Relaxed structures from a DFT study of interstitial O in Sb2Te3 (R-3m)

They can include metastable forms and reference structures, such as a clean host or a free molecule. Learned potentials proposed many of the starting structures, and made any amorphous part.

A periodic cell (OSb20Te30, charge -2), relaxed in r2SCAN+rVV10:
51
Lattice="10.7161 -3.7122 0 -4.2864 2.4748 -10.3073 0 14.8487 0" pbc="T T T"
Te 4.31 9.907 -10.3
Sb 6.449 1.17 -8.39
Sb 2.198 1.302 -8.414
Sb 0.001 4.88 -8.395
Sb 4.335 5.027 -8.368
Sb -2.133 8.543 -8.45
Sb 4.153 12.411 -8.384
Sb 2.179 8.678 -8.321
Sb 6.755 8.907 -8.025
Sb -0.305 12.586 -7.986
Sb -2.126 15.739 -7.979
O -2.15 13.639 -7.497
Te 4.258 0.065 -6.674
Te -2.16 3.743 -6.671
Te 6.42 3.692 -6.691
Te 2.146 3.755 -6.688
Te -0.011 7.358 -6.705
Te 4.262 7.445 -6.635
Te 2.117 11.154 -6.628
Te -2.15 10.82 -6.533
Te 6.151 11.381 -6.448
Te 0.242 15.057 -6.385
Te 2.156 13.541 -3.756
Te 6.447 -1.214 -3.702
Te -0.011 2.491 -3.674
Te 4.297 2.465 -3.707
Te 8.59 2.497 -3.668
Te 2.164 6.136 -3.728
Te 6.442 6.185 -3.65
Te 4.333 9.806 -3.741
Te 0.033 9.866 -3.727
Te 8.559 9.894 -3.709
Sb 2.12 1.216 -2.074
Sb 4.286 12.37 -2.065
Sb 6.368 1.212 -1.955
Sb 8.586 4.926 -1.986
Sb 0.031 5.02 -1.984
Sb 4.274 4.997 -1.958
Sb 2.198 8.687 -2.023
Sb -0.009 12.342 -2.009
Sb 8.576 -2.516 -1.894
Sb 6.482 8.657 -1.929
Te 2.135 11.086 -0.252
Te 4.237 -0.063 -0.07
Te 2.142 3.647 -0.069
Te 8.579 0.032 -0.017
Te 6.437 3.734 -0.02
Te 0.034 7.463 -0.005
Te 4.284 7.455 -0.011
Te 6.357 11.153 -0.018
Te 0.004 14.802 -0.041

A periodic cell (OSb20Te30), relaxed in r2SCAN+rVV10:
51
Lattice="10.7161 -3.7122 0 -4.2864 2.4748 -10.3073 0 14.8487 0" pbc="T T T"
Te 0.012 9.894 -10.279
Te 4.292 9.895 -10.259
Te -2.111 13.6 -10.254
Te 2.211 13.609 -10.286
Te -0.001 2.442 -10.222
Te -4.061 17.015 -9.926
Sb 2.17 1.243 -8.363
Sb 4.287 4.891 -8.391
Sb -2.162 8.606 -8.355
Sb 0.063 12.299 -8.355
Sb 6.42 1.146 -8.257
Sb 0.008 4.935 -8.322
Sb 2.168 8.608 -8.314
Sb 6.469 8.65 -8.273
Sb 4.27 12.349 -8.207
Sb -1.894 16.05 -8.067
Te 2.142 3.746 -6.647
Te 6.389 3.694 -6.641
Te -0.039 7.42 -6.627
Te 4.274 7.375 -6.636
Te -2.142 11.082 -6.645
Te 2.091 11.058 -6.586
Te 4.269 0.021 -6.525
Te -2.144 3.754 -6.524
Te 6.42 11.091 -6.536
Te 0.152 14.797 -6.469
Te -0.004 2.574 -3.875
Te 6.314 -1.218 -3.806
Te 4.263 2.483 -3.693
Te 8.548 2.499 -3.657
Te 2.137 6.22 -3.655
Te 8.608 9.836 -3.683
Te 2.122 13.546 -3.715
Te 6.421 6.191 -3.626
Te -0.007 9.892 -3.606
Te 4.31 9.896 -3.619
Sb 8.624 -2.407 -2.154
Sb 1.868 1.286 -2.084
Sb 6.366 1.235 -2.025
Sb 4.235 4.912 -1.992
Sb -0.011 5.025 -1.979
Sb 0.026 12.32 -1.979
Sb 4.331 12.404 -1.965
Sb 8.532 4.975 -1.905
Sb 2.188 8.701 -1.868
Sb 6.46 8.667 -1.926
O -0.165 0.835 -1.263
Te 8.574 -0.054 -0.009
Te 2.099 3.67 -0.018
Te 6.387 3.681 -0.003
Te 10.707 3.706 -0.003

A periodic cell (OSb20Te30, charge -1, atomic moments summing to 0.6 μB), relaxed in r2SCAN+rVV10:
51
Lattice="10.7161 -3.7122 0 -4.2864 2.4748 -10.3073 0 14.8487 0" pbc="T T T"
Te 0.029 9.895 -10.28
Te 2.249 13.609 -10.254
Te -0.039 2.434 -10.241
Te 4.303 9.896 -10.232
Te -2.101 13.599 -10.209
Te 6.6 13.355 -9.877
Sb 4.291 4.868 -8.393
Sb -2.163 8.585 -8.359
Sb 2.133 1.213 -8.349
Sb 6.393 1.156 -8.312
Sb -0.017 4.9 -8.316
Sb 2.155 8.594 -8.323
Sb 6.475 8.622 -8.26
Sb 0.097 12.324 -8.308
Sb 4.304 12.324 -8.149
Sb -2.04 15.99 -8.109
Te -2.183 3.746 -6.553
Te 2.141 3.745 -6.645
Te 6.396 3.75 -6.627
Te 4.276 7.346 -6.648
Te -0.044 7.4 -6.629
Te -2.121 11.061 -6.644
Te 4.257 0.05 -6.539
Te 2.102 11.022 -6.548
Te 6.428 11.062 -6.465
Te 0.183 14.773 -6.457
Te 0.01 2.601 -3.976
Te 6.265 -1.198 -3.829
Te 4.305 2.517 -3.73
Te 8.551 2.505 -3.656
Te 8.64 9.837 -3.668
Te 2.143 13.535 -3.677
Te 2.147 6.235 -3.645
Te 6.444 6.217 -3.615
Te 0.005 9.913 -3.567
Te 4.326 9.883 -3.605
Sb 8.683 -2.384 -2.215
Sb 6.333 1.228 -2.062
Sb 1.843 1.287 -2.131
Sb 4.266 4.922 -1.981
Sb -0.025 5.004 -1.991
Sb 8.533 4.974 -1.891
Sb 2.18 8.696 -1.882
Sb 6.455 8.679 -1.889
Sb 0.026 12.381 -1.907
Sb 4.332 12.424 -1.945
O -0.149 0.868 -1.407
Te 8.574 -0.054 -0.04
Te 2.104 3.668 -0.029
Te 6.382 3.681 -0.005
Te 0.001 7.412 -0.004

A periodic cell (OSb20Te30), relaxed in r2SCAN+rVV10:
51
Lattice="10.7161 -3.7122 0 -4.2864 2.4748 -10.3073 0 14.8487 0" pbc="T T T"
Te -2.048 6.204 -10.271
Te 0.018 9.897 -10.264
Te -2.171 13.62 -10.281
Te -0.001 2.493 -10.233
Te 4.306 2.462 -10.248
Te 2.112 6.109 -10.19
Te -4.187 9.844 -10.229
Te 4.272 9.887 -10.249
Sb 6.504 1.237 -8.351
Sb 1.973 8.724 -8.377
Sb 2.177 1.195 -8.338
Sb -2.104 8.659 -8.303
Sb 6.402 8.697 -8.324
Sb 4.272 12.347 -8.28
Sb -0.047 12.382 -8.305
Sb -2.119 16.072 -8.314
Sb -0.017 4.927 -8.226
Sb 4.295 4.864 -8.25
Te 4.282 -0.009 -6.624
Te -2.171 3.709 -6.558
Te 2.146 3.651 -6.586
Te 6.458 3.69 -6.607
Te 6.41 11.135 -6.614
Te -2.106 11.195 -6.59
Te 2.082 11.154 -6.617
Te -0.006 14.855 -6.616
Te 4.255 7.448 -6.523
Te -0.019 7.452 -6.545
Te 6.017 6.501 -4.365
Te 4.386 2.476 -3.675
Te 2.058 6.153 -3.694
Te 8.606 9.942 -3.695
Te 4.217 10.021 -3.689
Te 6.456 -1.247 -3.645
Te 0.043 2.44 -3.638
Te 8.617 2.439 -3.606
Te -0.093 9.866 -3.637
Te 2.141 13.622 -3.627
O 6.769 5.378 -2.597
Sb 4.655 5.01 -2.194
Sb 6.343 8.763 -2.244
Sb 6.468 1.22 -1.973
Sb 0.058 4.923 -1.98
Sb 2.011 8.623 -2.029
Sb 8.572 -2.465 -1.893
Sb 2.16 1.274 -1.895
Sb -0.046 12.369 -1.942
Sb 4.261 12.436 -1.912
Sb 8.551 4.815 -1.721
Te 6.443 11.07 -0.075
Te 0.029 0.011 0.001

A periodic cell (OSb20Te30), relaxed in r2SCAN+rVV10:
51
Lattice="10.7161 -3.7122 0 -4.2864 2.4748 -10.3073 0 14.8487 0" pbc="T T T"
Te 4.303 2.511 -10.272
Te -2.12 6.196 -10.284
Te 2.19 6.194 -10.299
Te 0.074 9.874 -10.282
Te 4.305 9.906 -10.282
Te 2.14 13.638 -10.271
Sb -0.009 12.403 -8.353
Sb 6.467 1.219 -8.334
Sb 2.173 1.278 -8.29
Sb 0.042 4.968 -8.31
Sb 4.345 4.986 -8.343
Sb -2.167 8.654 -8.323
Sb 2.153 8.688 -8.329
Sb 6.366 8.677 -8.347
Sb 4.267 12.379 -8.302
Sb -2.135 16.047 -8.344
Te 4.291 0.022 -6.614
Te -2.139 3.698 -6.649
Te 6.433 3.702 -6.622
Te 2.152 3.757 -6.6
Te -0.011 7.461 -6.615
Te 4.29 7.452 -6.605
Te -2.237 11.195 -6.635
Te 2.123 11.168 -6.604
Te 6.416 11.16 -6.624
Te -0.015 14.86 -6.632
Te -0.426 10.149 -4.071
Te 6.455 -1.231 -3.671
Te 4.326 2.434 -3.667
Te 0.031 2.485 -3.656
Te 8.619 2.465 -3.676
Te 2.214 6.124 -3.69
Te 6.434 6.185 -3.705
Te 2.161 13.615 -3.678
Te 4.446 9.851 -3.622
Te 8.552 9.997 -3.65
O 1.375 9.602 -3.537
Sb 8.543 4.98 -2.073
Sb -0.074 12.465 -2.068
Sb 4.303 4.912 -1.985
Sb 0.037 4.984 -1.953
Sb 2.318 8.635 -2.016
Sb 8.579 -2.393 -1.947
Sb 2.15 1.24 -1.942
Sb 6.452 1.244 -1.944
Sb 6.469 8.686 -1.888
Sb 4.276 12.386 -1.948
Te 4.309 0.012 -0.002
Te 0.021 7.449 -0.006
Te 2.141 11.119 -0.023
Te -0.002 14.834 -0.029

A periodic cell (OSb38Te57), relaxed in r2SCAN+rVV10:
96
Lattice="-4.2864 9.8991 -10.3073 -15.0026 3.7122 0 -4.2864 12.3739 10.3073" pbc="T T T"
Sb -17.176 12.37 -8.356
Sb -8.594 12.373 -8.352
Sb -12.874 12.38 -8.324
Te -4.301 7.428 -6.665
Te -10.719 11.12 -6.667
Te -6.441 11.13 -6.685
Te -8.54 14.838 -6.678
Te -17.244 14.894 -6.739
Te -15.016 11.168 -6.645
Te -12.831 14.833 -6.621
Te -15.49 13.865 -3.966
Te -10.717 6.176 -3.651
Te -6.458 6.198 -3.661
Te -12.819 9.836 -3.656
Te -17.156 9.899 -3.67
Te -4.315 9.922 -3.652
Te -12.871 17.327 -3.669
Te -8.572 17.328 -3.652
Te -8.563 9.894 -3.644
O -13.662 13.326 -3.55
Te -10.553 13.586 -3.624
Te -6.405 13.622 -3.636
Te -17.214 17.413 -3.64
Sb -8.573 4.949 -1.961
Sb -12.859 4.953 -1.967
Sb -4.295 4.96 -1.994
Sb -10.695 8.641 -1.962
Sb -14.981 8.67 -1.971
Sb -17.207 12.378 -1.996
Sb -12.698 12.36 -2.047
Sb -10.709 16.091 -1.953
Sb -6.43 16.115 -1.96
Sb -15.091 16.189 -2.042
Sb -12.855 19.813 -1.983
Sb -8.574 19.805 -1.976
Sb -6.44 8.654 -1.948
Sb -8.496 12.37 -1.94
Sb -19.298 16.113 -1.915
Sb -17.152 19.871 -1.933
Te -10.722 3.724 0.011
Te -6.434 3.719 -0.003
Te -2.179 3.73 -0.042
Te -12.852 7.418 -0.009
Te -8.565 7.409 0.021
Te -4.299 7.428 -0.012
Te -10.656 11.103 0.037
Te -6.398 11.114 0.036
Te -14.982 11.154 -0.032
Te -17.148 14.847 -0.008
Te -12.875 14.827 -0.048
Te -8.566 14.85 0.002
Te -19.296 18.579 0.014
Te -15.013 18.557 -0.029
Te -10.723 18.555 -0.016
Te -21.442 22.282 0.005
Te -17.155 22.304 0.013
Te -12.87 22.267 -0.019
Sb -15.072 6.2 1.89
Sb -17.115 9.919 1.918
Sb -12.866 9.9 1.927
Sb -15.013 13.602 1.936
Sb -10.75 13.6 1.926
Sb -17.16 17.297 1.946
Sb -12.873 17.272 1.933
Sb -10.707 6.189 1.984
Sb -6.418 6.175 1.988
Sb -8.568 9.878 2.007
Sb -4.28 9.889 1.985
Sb -6.449 13.59 1.984
Sb -8.593 17.314 1.964
Sb -19.303 21.036 1.977
Sb -15.017 21.024 1.953
Sb -10.746 21.019 1.954
Te -15.018 8.664 3.609
Te -17.118 12.361 3.643
Te -12.865 12.369 3.618
Te -15.002 16.074 3.633
Te -10.729 16.078 3.634
Te -6.438 16.084 3.65
Te -17.149 19.784 3.629
Te -12.873 19.766 3.619
Te -6.388 8.649 3.684
Te -10.721 8.66 3.661
Te -8.587 12.374 3.652
Te -19.273 16.08 3.659
Te -6.431 11.143 6.643
Te -17.152 14.852 6.649
Te -8.588 14.854 6.64
Te -15.012 11.167 6.669
Te -10.729 11.154 6.655
Te -12.874 14.857 6.655
Te -19.296 18.563 6.656
Sb -10.711 13.631 8.338
Sb -6.429 13.623 8.329
Sb -15.007 13.641 8.352
Te -4.309 12.375 10.287

A periodic cell (OSb38Te57, charge -1, atomic moments summing to 0.6 μB), relaxed in r2SCAN+rVV10:
96
Lattice="-4.2864 9.8991 -10.3073 -15.0026 3.7122 0 -4.2864 12.3739 10.3073" pbc="T T T"
Te -19.115 13.331 -9.901
Sb -12.912 12.388 -8.376
Sb -8.583 12.36 -8.337
Sb -17.116 12.256 -8.011
Te -10.665 11.15 -6.682
Te -12.856 14.849 -6.653
Te -8.55 14.843 -6.657
Te -6.393 11.135 -6.624
Te -17.122 14.847 -6.561
Te -4.284 7.306 -6.456
Te -14.786 11.032 -6.479
Te -10.613 6.219 -3.706
Te -6.456 6.185 -3.56
Te -17.14 9.935 -3.632
Te -12.797 9.93 -3.622
Te -8.542 9.926 -3.591
Te -4.285 9.916 -3.605
Te -14.983 13.621 -3.617
Te -10.685 13.642 -3.609
Te -6.414 13.64 -3.593
Te -17.143 17.349 -3.611
Te -12.837 17.339 -3.608
Te -8.556 17.34 -3.576
Sb -4.282 4.928 -1.987
Sb -10.682 8.629 -1.967
Sb -8.629 4.948 -1.897
Sb -14.988 8.744 -1.941
Sb -6.404 8.669 -1.911
Sb -17.132 12.406 -1.928
Sb -12.803 12.399 -1.939
Sb -8.542 12.384 -1.918
Sb -19.268 16.119 -1.919
Sb -14.967 16.117 -1.944
Sb -10.699 16.112 -1.896
Sb -6.384 16.12 -1.879
Sb -17.095 19.828 -1.923
Sb -12.797 19.846 -1.918
Sb -8.52 19.788 -1.905
Te -6.41 3.7 0.028
Te -2.083 3.661 -0.033
Te -12.855 7.387 -0.008
Te -8.572 7.409 0.042
Te -4.271 7.408 0.015
Te -14.985 11.119 -0.014
Te -10.698 11.128 0.021
Te -6.421 11.138 0.038
Te -17.137 14.851 0.021
Te -12.858 14.854 0.026
Te -14.988 18.578 0.003
Te -10.717 18.561 0.042
Te -17.139 22.279 0.032
Te -12.737 22.279 0.031
Te -10.798 3.702 0.073
Te -8.567 14.852 0.053
Te -19.269 18.568 0.05
Te -21.43 22.267 0.085
Sb -14.992 6.068 1.948
Sb -17.133 9.818 1.932
Sb -14.889 21.075 1.913
Sb -10.741 6.14 1.962
Sb -6.441 6.164 1.973
Sb -12.888 9.814 1.96
Sb -8.597 9.874 1.994
Sb -4.288 9.851 1.962
Sb -15.017 13.587 2.013
Sb -10.738 13.565 1.973
Sb -6.437 13.584 1.995
Sb -17.133 17.311 1.984
Sb -12.857 17.311 1.993
Sb -8.587 17.284 2.003
Sb -19.22 21.018 2.033
Sb -10.691 20.99 2.1
Te -17.142 12.314 3.639
Te -17.055 19.798 3.621
Te -14.996 8.645 3.651
Te -10.725 8.642 3.662
Te -6.424 8.636 3.654
Te -12.863 12.327 3.65
Te -8.58 12.357 3.677
Te -14.991 16.048 3.671
Te -19.28 16.067 3.654
Te -10.763 16.069 3.655
Te -6.442 16.071 3.671
Te -12.894 19.768 3.736
Te -19.311 18.79 6.307
Te -8.714 14.939 6.539
Te -6.386 11.108 6.648
Te -10.686 11.148 6.688
Te -14.999 11.158 6.722
Te -17.17 14.825 6.665
Te -12.873 14.83 6.737
Sb -6.204 13.725 8.068
Sb -17.399 17.423 8.092
Sb -10.622 13.643 8.334
Sb -14.981 13.628 8.42
O -19.332 16.969 8.86

A periodic cell (OSb38Te57, charge -2), relaxed in r2SCAN+rVV10:
96
Lattice="-4.2864 9.8991 -10.3073 -15.0026 3.7122 0 -4.2864 12.3739 10.3073" pbc="T T T"
Sb -8.564 12.333 -8.362
Sb -12.895 12.337 -8.348
Sb -17.156 12.372 -8.343
Te -4.297 7.397 -6.66
Te -17.147 14.845 -6.652
Te -12.885 14.808 -6.656
Te -8.589 14.801 -6.655
Te -15.019 11.115 -6.65
Te -10.726 11.124 -6.648
Te -6.432 11.116 -6.646
Te -6.428 6.144 -3.706
Te -10.701 6.193 -3.68
Te -17.154 9.926 -3.655
Te -12.856 9.903 -3.673
Te -8.592 9.886 -3.738
Te -4.281 9.883 -3.732
Te -15.022 13.597 -3.671
Te -10.768 13.615 -3.713
Te -6.443 13.615 -3.732
Te -17.164 17.314 -3.712
Te -12.901 17.269 -3.667
Te -8.549 17.282 -3.667
Sb -12.859 19.76 -2.064
Sb -12.847 4.954 -1.994
Sb -15 8.686 -1.968
Sb -10.695 8.675 -1.976
Sb -6.427 8.692 -2.025
Sb -17.137 12.383 -1.971
Sb -8.56 12.36 -2.022
Sb -19.322 16.06 -2.025
Sb -15.1 16.051 -1.98
Sb -6.436 16.054 -1.962
Sb -8.577 19.786 -2.003
Sb -8.555 5.01 -1.943
Sb -4.308 5.032 -1.916
Sb -12.806 12.357 -1.939
Sb -10.701 16.029 -1.945
Sb -17.231 19.732 -1.933
Te -6.461 11.122 -0.258
Te -10.723 3.703 -0.017
Te -6.437 3.673 -0.019
Te -2.148 3.706 -0.011
Te -12.856 7.422 -0.016
Te -8.559 7.451 -0.015
Te -4.327 7.47 0.01
Te -15.024 11.144 0.006
Te -10.687 11.129 -0.012
Te -8.568 14.79 -0.008
Te -17.23 14.85 0.012
Te -12.898 14.85 -0.017
Te -19.332 18.496 0.009
Te -14.986 18.566 -0.022
Te -10.709 18.553 -0.035
Te -21.44 22.248 -0.011
Te -17.148 22.24 -0.015
Te -12.848 22.256 -0.041
Sb -6.433 6.095 1.922
Sb -10.811 13.64 1.93
Sb -17.093 17.347 1.916
Sb -15.007 21.034 1.947
Sb -10.709 21.011 1.941
Sb -15.001 6.188 1.968
Sb -10.689 6.232 1.973
Sb -17.174 9.937 1.979
Sb -12.808 9.894 1.992
Sb -15.103 13.596 1.977
Sb -12.861 17.33 1.952
Sb -8.548 17.262 1.958
Sb -19.333 20.97 1.971
Sb -8.256 10.085 2.319
Sb -4.625 10.074 2.332
Sb -6.457 13.233 2.339
O -6.447 11.131 2.805
Te -10.731 8.649 3.689
Te -15.013 8.657 3.65
Te -17.16 12.358 3.703
Te -12.914 12.382 3.653
Te -14.987 16.099 3.656
Te -10.748 16.085 3.654
Te -6.443 16.091 3.694
Te -17.123 19.812 3.656
Te -12.855 19.79 3.66
Te -6.447 8.34 3.892
Te -8.864 12.518 3.898
Te -19.032 16.244 3.894
Te -15.006 11.098 6.641
Te -10.768 11.083 6.619
Te -6.415 11.127 6.571
Te -17.107 14.825 6.624
Te -12.866 14.84 6.616
Te -8.569 14.892 6.637
Te -19.285 18.609 6.63
Sb -14.97 13.605 8.324
Sb -10.723 13.576 8.252
Sb -6.454 13.628 8.309
Te -4.286 12.364 10.28

A periodic cell (OSb38Te57), relaxed in r2SCAN+rVV10:
96
Lattice="-4.2864 9.8991 -10.3073 -15.0026 3.7122 0 -4.2864 12.3739 10.3073" pbc="T T T"
Sb -17.167 12.378 -8.339
Sb -12.87 12.388 -8.308
Sb -8.588 12.382 -8.337
Te -6.445 11.136 -6.651
Te -17.245 14.911 -6.709
Te -4.306 7.432 -6.629
Te -10.72 11.134 -6.626
Te -15.019 11.179 -6.6
Te -8.545 14.84 -6.637
Te -12.88 14.856 -6.608
Te -15.48 13.855 -3.976
Te -10.711 6.175 -3.69
Te -6.451 6.197 -3.692
Te -12.815 9.838 -3.695
Te -17.156 9.904 -3.703
Te -8.554 9.89 -3.677
Te -4.309 9.915 -3.674
Te -10.549 13.576 -3.674
Te -6.395 13.614 -3.672
Te -12.871 17.316 -3.704
Te -8.565 17.317 -3.691
Te -17.211 17.402 -3.68
O -13.658 13.306 -3.563
Sb -12.689 12.343 -2.065
Sb -12.868 4.949 -1.991
Sb -8.579 4.945 -1.98
Sb -4.303 4.954 -2.006
Sb -10.699 8.633 -1.983
Sb -6.445 8.646 -1.959
Sb -14.99 8.667 -1.993
Sb -17.211 12.369 -1.992
Sb -8.496 12.367 -1.965
Sb -10.718 16.079 -1.977
Sb -6.432 16.107 -1.98
Sb -15.104 16.168 -2.047
Sb -12.863 19.805 -2.003
Sb -8.579 19.798 -2.001
Sb -17.16 19.859 -1.952
Sb -19.304 16.107 -1.928
Te -10.724 3.721 0.004
Te -6.437 3.724 -0.002
Te -2.179 3.73 -0.044
Te -12.865 7.426 -0.022
Te -8.566 7.412 0.019
Te -4.299 7.418 0.002
Te -14.984 11.15 -0.027
Te -10.641 11.098 0.046
Te -6.4 11.117 0.038
Te -17.15 14.845 0.003
Te -12.87 14.828 -0.039
Te -8.565 14.85 -0.003
Te -19.297 18.579 0.017
Te -15.01 18.562 -0.026
Te -10.723 18.55 -0.023
Te -21.441 22.282 0.002
Te -17.156 22.301 0.011
Te -12.87 22.266 -0.02
Sb -15.068 6.212 1.908
Sb -17.112 9.92 1.937
Sb -12.861 9.909 1.944
Sb -10.74 13.607 1.941
Sb -10.714 6.204 1.976
Sb -6.418 6.182 2.014
Sb -8.562 9.887 2.022
Sb -4.278 9.885 2.005
Sb -14.999 13.604 1.958
Sb -6.444 13.599 2.003
Sb -17.153 17.309 1.968
Sb -12.86 17.285 1.952
Sb -8.588 17.322 1.981
Sb -19.296 21.049 1.999
Sb -15.008 21.034 1.976
Sb -10.736 21.025 1.968
Te -15.013 8.665 3.646
Te -6.394 8.641 3.728
Te -10.728 8.666 3.686
Te -17.119 12.361 3.679
Te -12.863 12.374 3.658
Te -8.587 12.375 3.69
Te -19.281 16.08 3.691
Te -15.003 16.079 3.666
Te -10.734 16.082 3.671
Te -6.444 16.092 3.689
Te -17.154 19.791 3.671
Te -12.873 19.779 3.659
Te -6.429 11.137 6.604
Te -15.004 11.155 6.627
Te -10.727 11.154 6.622
Te -17.145 14.849 6.613
Te -12.869 14.855 6.619
Te -8.59 14.857 6.603
Te -19.293 18.559 6.61
Sb -15.011 13.631 8.331
Sb -10.721 13.628 8.323
Sb -6.438 13.618 8.307
Te -4.306 12.375 10.283

A periodic cell (OSb38Te57, charge -1, atomic moments summing to 0.6 μB), relaxed in r2SCAN+rVV10:
96
Lattice="-4.2864 9.8991 -10.3073 -15.0026 3.7122 0 -4.2864 12.3739 10.3073" pbc="T T T"
Te -19.104 13.345 -9.898
Sb -12.881 12.395 -8.349
Sb -8.555 12.372 -8.318
Sb -6.407 8.622 -8.195
Sb -17.101 12.275 -8.021
Te -10.643 11.137 -6.64
Te -6.402 11.135 -6.586
Te -12.848 14.849 -6.609
Te -8.547 14.852 -6.614
Te -14.795 11.048 -6.451
Te -17.129 14.851 -6.531
Te -4.299 7.325 -6.43
Te -10.638 6.207 -3.705
Te -17.136 9.912 -3.664
Te -12.799 9.909 -3.664
Te -14.983 13.613 -3.657
Te -10.682 13.624 -3.651
Te -17.138 17.345 -3.651
Te -6.473 6.176 -3.604
Te -8.552 9.899 -3.639
Te -4.289 9.9 -3.643
Te -6.413 13.628 -3.639
Te -12.839 17.333 -3.649
Te -8.556 17.342 -3.612
Sb -4.301 4.915 -2.004
Sb -10.707 8.618 -1.978
Sb -14.997 8.724 -1.953
Sb -12.82 12.383 -1.961
Sb -14.986 16.105 -1.959
Sb -8.653 4.937 -1.909
Sb -6.425 8.651 -1.933
Sb -17.143 12.39 -1.946
Sb -8.556 12.366 -1.948
Sb -19.283 16.103 -1.939
Sb -10.714 16.099 -1.917
Sb -6.405 16.105 -1.899
Sb -17.116 19.818 -1.942
Sb -12.815 19.834 -1.945
Sb -8.54 19.791 -1.927
Te -6.404 3.7 0.031
Te -2.088 3.673 -0.025
Te -12.855 7.388 0.012
Te -8.576 7.409 0.048
Te -4.27 7.411 0.017
Te -14.981 11.121 -0.01
Te -10.7 11.13 0.026
Te -6.419 11.139 0.035
Te -17.132 14.846 0.021
Te -12.858 14.844 0.019
Te -19.271 18.57 0.042
Te -14.985 18.576 -0.007
Te -10.717 18.566 0.031
Te -17.13 22.283 0.029
Te -12.717 22.295 0.012
Te -10.771 3.677 0.104
Te -8.568 14.851 0.05
Te -21.434 22.266 0.075
Sb -14.869 21.083 1.93
Sb -14.981 6.087 1.967
Sb -10.721 6.152 1.991
Sb -6.422 6.175 1.991
Sb -17.113 9.831 1.959
Sb -12.863 9.837 1.981
Sb -8.578 9.888 2.012
Sb -4.267 9.866 1.979
Sb -15 13.595 2.033
Sb -10.729 13.576 1.99
Sb -6.414 13.596 2.012
Sb -17.118 17.329 1.999
Sb -12.843 17.322 2
Sb -8.581 17.299 2.021
Sb -19.212 21.041 2.039
Te -6.416 8.646 3.692
Te -14.989 8.656 3.693
Te -10.716 8.652 3.704
Te -17.137 12.33 3.678
Te -12.86 12.343 3.7
Te -8.575 12.371 3.711
Te -19.265 16.074 3.699
Te -14.995 16.069 3.705
Te -10.763 16.079 3.695
Te -6.447 16.086 3.702
Te -17.052 19.811 3.659
Te -12.895 19.768 3.746
Te -19.267 18.763 6.303
Te -8.721 14.936 6.498
Te -10.695 11.148 6.649
Te -6.386 11.115 6.604
Te -17.163 14.816 6.631
Te -15.003 11.155 6.681
Te -12.883 14.834 6.693
Sb -6.236 13.716 8.056
Sb -17.408 17.387 8.127
Sb -10.653 13.642 8.311
Sb -15.001 13.614 8.405
O -19.368 16.961 8.843

A periodic cell (OSb38Te57), relaxed in r2SCAN+rVV10:
96
Lattice="-4.2864 9.8991 -10.3073 -15.0026 3.7122 0 -4.2864 12.3739 10.3073" pbc="T T T"
Sb -13.016 12.441 -8.427
Sb -17.185 12.354 -8.322
Sb -8.482 12.384 -8.324
Te -4.308 7.377 -6.65
Te -15.043 11.134 -6.682
Te -6.337 11.166 -6.653
Te -12.921 14.855 -6.651
Te -10.68 11.197 -6.639
Te -17.176 14.827 -6.626
Te -8.537 14.834 -6.587
Te -9.048 10.243 -4.363
Te -10.64 6.18 -3.666
Te -6.425 13.685 -3.718
Te -10.827 13.771 -3.697
Te -6.405 6.14 -3.599
Te -17.194 9.899 -3.644
Te -12.923 9.869 -3.607
Te -4.429 9.889 -3.627
Te -15.032 13.608 -3.617
Te -17.168 17.315 -3.632
Te -12.889 17.358 -3.638
Te -8.574 17.363 -3.643
O -8.27 9.095 -2.632
Sb -8.678 12.496 -2.268
Sb -10.369 8.72 -2.151
Sb -8.509 4.903 -1.963
Sb -12.87 5.03 -2.001
Sb -14.997 8.707 -1.964
Sb -12.905 12.326 -1.953
Sb -17.22 12.392 -1.979
Sb -19.334 16.066 -1.976
Sb -15.028 16.089 -1.956
Sb -6.431 16.125 -1.968
Sb -17.145 19.803 -1.961
Sb -12.851 19.826 -1.961
Sb -8.547 19.833 -1.962
Sb -4.277 4.933 -1.942
Sb -10.741 16.165 -1.935
Sb -6.487 8.558 -1.761
Te -12.792 7.484 -0.059
Te -8.58 14.791 -0.101
Te -14.971 3.735 -0.015
Te -6.423 3.694 0.033
Te -2.125 3.719 0.039
Te -10.682 11.135 -0.033
Te -6.471 11.118 -0.013
Te -15.042 11.164 -0.024
Te -17.186 14.857 -0.024
Te -12.87 14.855 -0.01
Te -19.298 18.561 -0.008
Te -15.004 18.582 0.015
Te -10.718 18.601 0.019
Te -21.44 22.274 -0.005
Te -17.143 22.274 0.014
Te -12.842 22.285 0.02
Te -10.725 3.707 0.059
Te -8.582 7.337 0.108
Te -4.227 7.363 0.103
Sb -14.946 6.228 1.909
Sb -12.864 9.93 1.905
Sb -8.607 9.884 1.94
Sb -4.358 9.884 1.934
Sb -10.741 13.567 1.894
Sb -6.454 13.572 1.94
Sb -12.868 17.286 1.946
Sb -8.606 17.293 1.947
Sb -19.308 21.006 1.95
Sb -10.788 6.217 2.036
Sb -6.439 6.164 2.022
Sb -15.05 13.612 1.972
Sb -17.18 17.316 1.956
Sb -14.993 21.006 1.997
Sb -10.724 21.04 1.996
Sb -17.144 9.884 2.058
Te -12.866 12.389 3.613
Te -8.592 12.372 3.619
Te -19.311 16.082 3.631
Te -15.016 16.084 3.638
Te -10.72 16.056 3.61
Te -6.447 16.056 3.622
Te -14.912 8.664 3.658
Te -10.754 8.705 3.659
Te -6.446 8.662 3.661
Te -17.16 12.396 3.665
Te -17.144 19.79 3.651
Te -12.838 19.783 3.663
Te -10.715 11.145 6.669
Te -14.987 11.158 6.655
Te -6.424 11.162 6.665
Te -12.844 14.828 6.673
Te -8.554 14.842 6.68
Te -17.126 14.873 6.673
Te -19.282 18.574 6.651
Sb -14.985 13.602 8.35
Sb -10.685 13.608 8.38
Sb -6.41 13.619 8.369
